Crystal record: PdPt7Se8 (Pm)

This crystal was derived from PdSe (P42/m) by replacing 87.5% of the Pd by Pt in an ordered pattern.

PBEsol: plane-wave DFT (VASP), gave the structure
PET-OMat-S: machine-learned potential, relaxed for itself
r2SCAN: meta-GGA DFT (VASP), at the PBEsol geometry

Computing times, on virtual CPUs of a shared server
Method | k-points | One run
PBEsol (VASP) | 4×4×4 | 2.2 min on 4 CPUs
r2SCAN (VASP) | 4×4×4 | 2.8 min on 12 CPUs
PET-OMat-S | n/a | under 1 s on 1 CPU
One run is the wall time to compute the 16-atom cell from scratch, at fixed geometry with those k-points, plus any analysis of its bands, orbitals and charges, which differs between methods.

Spin-orbit coupling is left out of the properties listed below, though the crystal holds Pt.

Property | PBEsol | PET-OMat-S | r2SCAN
Band gap (eV) | 0.00 | n/a | 0.19
Formation energy (eV/atom) | −0.286 | −0.301 | n/a
Volume per atom (Å³) | 19.47 | 20.36 | n/a
Bulk modulus (GPa) | n/a | 113 | n/a

It has no band gap in PBEsol.

At 0 K, PET-OMat-S finds no imaginary vibration in a supercell of 64 atoms.

data_PdPt7Se8
_symmetry_space_group_name_H-M 'Pm'
_symmetry_Int_Tables_number 6
_cell_length_a 6.703
_cell_length_b 6.919
_cell_length_c 6.718
_cell_angle_alpha 90
_cell_angle_beta 90.1
_cell_angle_gamma 90
loop_
_atom_site_label
_atom_site_fract_x
_atom_site_fract_y
_atom_site_fract_z
Se1 0.1949 0.2277 0.3061
Se2 0.6941 0.2735 0.1952
Se3 0.3063 0.2728 0.8044
Se4 0.8047 0.2273 0.6934
Pt1 0.5276 0 0.7425
Pt2 0.2586 0.5 0.5265
Pt3 0.7401 0.5 0.4729
Pd1 0.4734 0 0.261
Pt4 0.5006 0.5 0.9991
Pt5 0 0 0.4998
Pt6 0.9998 0.252 0

Pd has 4 Se at 2.44 to 2.46 Å; Pt has 4 Se at 2.42 to 2.46 Å.